Relaxed structures: AlTaNi2

In AlTaNi2, every Al atom was replaced by Zn, Cd or In. Each began in the structure of AlTaNi2, and the atoms and the lattice relaxed within its symmetry.

AlTaNi2 (P4/mmm), relaxed in AM05 (VASP):
{"group": "P4/mmm", "cell": {"a": 2.781, "c": 6.574}, "sites": [["Al", "1a", 0, 0, 0], ["Ni", "2h", 0.5, 0.5, 0.2226], ["Ta", "1b", 0, 0, 0.5]]}

AlTaNi2 (P4/mmm), relaxed in r2SCAN+rVV10 (our DFT code):
{"group": "P4/mmm", "cell": {"a": 2.782, "c": 6.583}, "sites": [["Al", "1a", 0, 0, 0], ["Ni", "2h", 0.5, 0.5, 0.2206], ["Ta", "1b", 0, 0, 0.5]]}

ZnTaNi2 (P4/mmm), relaxed in r2SCAN (our DFT code):
{"group": "P4/mmm", "cell": {"a": 2.752, "c": 6.766}, "sites": [["Ni", "2h", 0.5, 0.5, 0.2291], ["Ta", "1b", 0, 0, 0.5], ["Zn", "1a", 0, 0, 0]]}

ZnTaNi2 (P4/mmm), relaxed in PBEsol (our DFT code):
{"group": "P4/mmm", "cell": {"a": 2.742, "c": 6.745}, "sites": [["Ni", "2h", 0.5, 0.5, 0.2302], ["Ta", "1b", 0, 0, 0.5], ["Zn", "1a", 0, 0, 0]]}

ZnTaNi2 (P4/mmm), relaxed in AM05 (VASP):
{"group": "P4/mmm", "cell": {"a": 2.741, "c": 6.734}, "sites": [["Ni", "2h", 0.5, 0.5, 0.2306], ["Ta", "1b", 0, 0, 0.5], ["Zn", "1a", 0, 0, 0]]}

ZnTaNi2 (P4/mmm), relaxed in mBEEF (VASP):
{"group": "P4/mmm", "cell": {"a": 2.729, "c": 6.769}, "sites": [["Ni", "2h", 0.5, 0.5, 0.233], ["Ta", "1b", 0, 0, 0.5], ["Zn", "1a", 0, 0, 0]]}

ZnTaNi2 (P4/mmm), relaxed in r2SCAN+rVV10 (our DFT code):
{"group": "P4/mmm", "cell": {"a": 2.742, "c": 6.742}, "sites": [["Ni", "2h", 0.5, 0.5, 0.2286], ["Ta", "1b", 0, 0, 0.5], ["Zn", "1a", 0, 0, 0]]}

ZnTaNi2 (P4/mmm), relaxed in HSE06 (our DFT code):
{"group": "P4/mmm", "cell": {"a": 2.756, "c": 6.804}, "sites": [["Ni", "2h", 0.5, 0.5, 0.2319], ["Ta", "1b", 0, 0, 0.5], ["Zn", "1a", 0, 0, 0]]}

CdTaNi2 (P4/mmm), relaxed in AM05 (VASP):
{"group": "P4/mmm", "cell": {"a": 3.094, "c": 6.103}, "sites": [["Cd", "1a", 0, 0, 0], ["Ni", "2h", 0.5, 0.5, 0.2879], ["Ta", "1b", 0, 0, 0.5]]}

CdTaNi2 (P4/mmm), relaxed in mBEEF (VASP):
{"group": "P4/mmm", "cell": {"a": 3.093, "c": 6.157}, "sites": [["Cd", "1a", 0, 0, 0], ["Ni", "2h", 0.5, 0.5, 0.2912], ["Ta", "1b", 0, 0, 0.5]]}

CdTaNi2 (P4/mmm), relaxed in r2SCAN+rVV10 (our DFT code):
{"group": "P4/mmm", "cell": {"a": 3.094, "c": 6.133}, "sites": [["Cd", "1a", 0, 0, 0], ["Ni", "2h", 0.5, 0.5, 0.2875], ["Ta", "1b", 0, 0, 0.5]]}

InTaNi2 (P4/mmm), relaxed in PBEsol (our DFT code):
{"group": "P4/mmm", "cell": {"a": 3.123, "c": 6.058}, "sites": [["In", "1a", 0, 0, 0], ["Ni", "2h", 0.5, 0.5, 0.2832], ["Ta", "1b", 0, 0, 0.5]]}

InTaNi2 (P4/mmm), relaxed in AM05 (VASP):
{"group": "P4/mmm", "cell": {"a": 3.117, "c": 6.058}, "sites": [["In", "1a", 0, 0, 0], ["Ni", "2h", 0.5, 0.5, 0.2826], ["Ta", "1b", 0, 0, 0.5]]}

InTaNi2 (P4/mmm), relaxed in mBEEF (VASP):
{"group": "P4/mmm", "cell": {"a": 3.115, "c": 6.086}, "sites": [["In", "1a", 0, 0, 0], ["Ni", "2h", 0.5, 0.5, 0.286], ["Ta", "1b", 0, 0, 0.5]]}

InTaNi2 (P4/mmm), relaxed in r2SCAN+rVV10 (our DFT code):
{"group": "P4/mmm", "cell": {"a": 3.123, "c": 6.075}, "sites": [["In", "1a", 0, 0, 0], ["Ni", "2h", 0.5, 0.5, 0.2831], ["Ta", "1b", 0, 0, 0.5]]}

InTaNi2 (P4/mmm), relaxed in HSE06 (our DFT code):
{"group": "P4/mmm", "cell": {"a": 3.132, "c": 6.101}, "sites": [["In", "1a", 0, 0, 0], ["Ni", "2h", 0.5, 0.5, 0.2841], ["Ta", "1b", 0, 0, 0.5]]}

InTaNi2 (P4/mmm), held on the lattice of AlTaNi2, relaxed in r2SCAN (our DFT code):
{"group": "P4/mmm", "cell": {"a": 2.79, "c": 6.595}, "sites": [["In", "1a", 0, 0, 0], ["Ni", "2h", 0.5, 0.5, 0.2494], ["Ta", "1b", 0, 0, 0.5]]}

InTaNi2 (P4/mmm), held on the lattice of AlTaNi2, relaxed in PBEsol (our DFT code):
{"group": "P4/mmm", "cell": {"a": 2.783, "c": 6.579}, "sites": [["In", "1a", 0, 0, 0], ["Ni", "2h", 0.5, 0.5, 0.2495], ["Ta", "1b", 0, 0, 0.5]]}

InTaNi2 (P4/mmm), held on the lattice of AlTaNi2, relaxed in AM05 (VASP):
{"group": "P4/mmm", "cell": {"a": 2.781, "c": 6.574}, "sites": [["In", "1a", 0, 0, 0], ["Ni", "2h", 0.5, 0.5, 0.2494], ["Ta", "1b", 0, 0, 0.5]]}

InTaNi2 (P4/mmm), held on the lattice of AlTaNi2, relaxed in mBEEF (VASP):
{"group": "P4/mmm", "cell": {"a": 2.77, "c": 6.569}, "sites": [["In", "1a", 0, 0, 0], ["Ni", "2h", 0.5, 0.5, 0.2517], ["Ta", "1b", 0, 0, 0.5]]}

InTaNi2 (P4/mmm), held on the lattice of AlTaNi2, relaxed in r2SCAN+rVV10 (our DFT code):
{"group": "P4/mmm", "cell": {"a": 2.782, "c": 6.582}, "sites": [["In", "1a", 0, 0, 0], ["Ni", "2h", 0.5, 0.5, 0.2491], ["Ta", "1b", 0, 0, 0.5]]}

InTaNi2 (P4/mmm), held on the lattice of AlTaNi2, relaxed in HSE06 (our DFT code):
{"group": "P4/mmm", "cell": {"a": 2.795, "c": 6.567}, "sites": [["In", "1a", 0, 0, 0], ["Ni", "2h", 0.5, 0.5, 0.2481], ["Ta", "1b", 0, 0, 0.5]]}
